Crystal record: Ba2Ca2Hf3TiO12 (P-4)

Ba2Ca2Hf3TiO12 was derived from SrCaTi2O6 (I-42m; itself made from SrTiO3 by substitution) by replacing Sr by Ba, then replacing 75% of the Ti by Hf in an ordered pattern.

How was it computed?
VASP relaxed the cell in LDA, with PBE PAW potentials (O, Ca_sv, Ti_sv, Ba_sv, Hf_pv), a 520 eV cutoff, Gaussian smearing of 0.02 eV. That geometry also served for local-orbital PBE+U (SIESTA; U = 3.5 eV on Ti 3d).

Computing times, on virtual CPUs of a shared server
Method | k-points | One run
LDA (VASP) | 4×4×3 | not given
PBE+U (SIESTA) | 4×4×3 | 3.4 min on 4 CPUs
r2SCAN (VASP) | 4×4×3 | not given
One run is the wall time to compute the 20-atom cell from scratch, at fixed geometry with those k-points, plus any analysis of its bands, orbitals and charges, which differs between methods.

Where are the atoms?
The crystal is tetragonal (P-4). Its primitive cell in fractional coordinates:
a, b, c = 5.602, 5.602, 8.144 Å; α, β, γ = 90°, 90°, 90°
O 0.2869 0.3 0.768
O 0.8103 0.8098 0.277
O 0.8 0.2131 0.732
O 0.3098 0.6897 0.223
O 0.2 0.7869 0.732
O 0.6902 0.3103 0.223
O 0.1897 0.1902 0.277
O 0.7131 0.7 0.768
O 0.5 0 0.9989
O 0 0.5 0.5072
O 0 0.5 0.9928
O 0.5 0 0.5011
Ca 0 0 0.5079
Ca 0.5 0.5 0.9921
Hf 0.5 0 0.75
Hf 0 0.5 0.25
Hf 0.5 0 0.25
Ti 0 0.5 0.75
Ba 0 0 0.996
Ba 0.5 0.5 0.504

What is known of its stability?
At 0 K, the machine-learned potential MACE-MPA-0 finds it unstable, with imaginary vibration at the zone centre (down to 103i cm⁻¹). Its LDA energy of mixing from BaCaTi2O6 and BaCaHf2O6 in the I-42m structure is +7 meV/atom.

What does the calculation predict?
Method | Band gap (eV) | Formation energy (eV/atom) | Volume per atom (Å³) | Harmonic-mean hole mass (m_e)
LDA | 2.74 | −3.694 | 12.78 | 1.21
PBE+U | 3.21 | n/a | n/a | 1.23

In LDA the gap is direct in this ordered cell; the valence edge is mainly O p; the conduction edge is mainly Ti d.